Crystal record: LiOsAs2O6 (R3)

This crystal was derived from LiOsBi2O6 (R3) by replacing Bi by As.

Structure relaxed by PBEsol in the program VASP. Also run on that structure: the hybrid HSE06 (VASP) and r2SCAN (VASP). Relaxed separately: the machine-learned potential SevenNet-0.

Computing times, on virtual CPUs of a shared AMD EPYC server
Method | k-points | One run
PBEsol (VASP) | 7×7×7 | 5.2 min on 4 CPUs
TASK (VASP) | 7×7×7 | 4.3 min on 6 CPUs
r2SCAN (VASP) | 7×7×7 | 7.4 min on 6 CPUs
HSE06 (VASP) | 4×4×4 | 28 min on 16 CPUs
SevenNet-0 | n/a | under 1 s on 1 CPU
One run is the wall time to compute the 10-atom cell from scratch, at fixed geometry with those k-points, plus any analysis of its bands, orbitals and charges, which differs between methods.

A machine-learned potential finds that this structure, once disturbed, distorts and gains at least 6 meV per atom. Spin-orbit coupling is left out of the properties listed below, though the crystal holds Os. The spins were started parallel, and another order may lie lower.

Property | Method and value
Band gap (eV) | PBEsol gives 0.31, HSE06 gives 2.12, r2SCAN gives 1.01
Formation energy (eV/atom) | PBEsol gives −1.182, SevenNet-0 gives −1.188
Spin moment per atom (μB) | PBEsol gives 0.30, HSE06 gives 0.30, r2SCAN gives 0.30
Volume per atom (Å³) | PBEsol gives 13.07, SevenNet-0 gives 13.24
Harmonic-mean electron mass (m_e) | r2SCAN gives 1.867

In PBEsol the valence edge is mainly Os d and O p; the conduction edge is mainly Os d.

At 0 K, SevenNet-0 finds it unstable against strain.

data_LiOsAs2O6
_symmetry_space_group_name_H-M 'R3'
_symmetry_Int_Tables_number 146
_cell_length_a 5.513
_cell_length_b 5.513
_cell_length_c 14.899
_cell_angle_alpha 90
_cell_angle_beta 90
_cell_angle_gamma 120
loop_
_atom_site_label
_atom_site_fract_x
_atom_site_fract_y
_atom_site_fract_z
Li1 0 0 0.995
O1 0.0383 0.57 0.2853
O2 0.1174 0.3176 0.1247
Os1 0 0 0.5256
As1 0 0 0.1943
As2 0 0 0.6995

Li has 3 O at 1.91 Å; As has 3 O at 1.85 to 1.87 Å; Os has 6 O at 1.96 to 2.00 Å.